Relaxed structures: CsBrF4

In CsBrF4, one Br atom in 4 (site 2 of 2) was replaced by S, Se or Te. All runs used one cell of 24 atoms, in which the atoms and the lattice relaxed.

CsBrF4 (C2/m), relaxed in PBEsol (GPAW):
{"group": "C2/m", "cell": {"a": 8.891, "b": 12.211, "c": 5.574, "beta": 128.8}, "sites": [["Br", "2c", 0, 0, 0.5], ["Br", "2d", 0, 0.5, 0.5], ["Cs", "4g", 0, 0.2836, 0], ["F", "4h", 0, 0.1583, 0.5], ["F", "4i", 0.2228, 0.5, 0.2228], ["F", "8j", 0.1928, 0.3864, 0.6927]]}

S substituting for Br (site 2 of 2) in CsBrF4 (C2/m), 1 in 4, spin-polarized, relaxed in PBEsol (GPAW):
24
Lattice="-2.7896 -3.4505 -6.0647 -2.7896 -3.4505 6.0647 -5.5769 6.899 0" pbc="T T T"
Cs -5.584 0.017 -3.459
Cs -8.376 3.429 -2.631
F -2.804 -0.007 -1.934
F -8.358 0.001 -1.785
F -5.635 -4.78 -1.39
F -5.556 -2.114 -1.39
F -5.561 2.113 -1.393
F -5.635 4.773 -1.393
Br -5.594 -3.449 -0.003
F -2.801 -1.929 -0.003
F -8.384 -1.762 -0.003
S -8.13 0.001 -0.003
Br -2.805 -0.008 -0.003
F -8.372 1.763 -0.003
F -2.81 1.915 -0.003
Br -5.597 3.445 -0.003
F -5.635 -4.78 1.384
F -5.556 -2.114 1.384
F -5.561 2.113 1.387
F -5.635 4.773 1.387
F -8.358 0.001 1.779
F -2.804 -0.007 1.928
Cs -8.376 3.429 2.625
Cs -5.584 0.017 3.453

Se substituting for Br (site 2 of 2) in CsBrF4 (C2/m), 1 in 4, spin-polarized, relaxed in PBEsol (GPAW):
24
Lattice="-2.7864 -3.4467 -6.1274 -2.7864 -3.4467 6.1274 -5.565 6.8869 0" pbc="T T T"
Cs -5.587 0.012 -3.489
Cs -2.798 -3.451 -2.639
F -8.342 0.007 -1.893
F -2.809 -0.004 -1.919
F -5.6 -4.767 -1.374
F -5.598 -2.093 -1.37
F -5.601 2.095 -1.368
F -5.602 4.771 -1.372
Br -5.596 -3.434 0.015
F -8.374 -1.883 0.015
F -2.813 -1.924 0.015
Se -8.165 0.007 0.015
Br -2.811 -0.005 0.015
F -8.371 1.895 0.015
F -2.808 1.916 0.015
Br -5.6 3.438 0.015
F -5.6 -4.767 1.404
F -5.598 -2.093 1.399
F -5.601 2.095 1.398
F -5.602 4.771 1.401
F -8.342 0.007 1.922
F -2.809 -0.004 1.948
Cs -2.798 -3.451 2.668
Cs -5.587 0.012 3.518
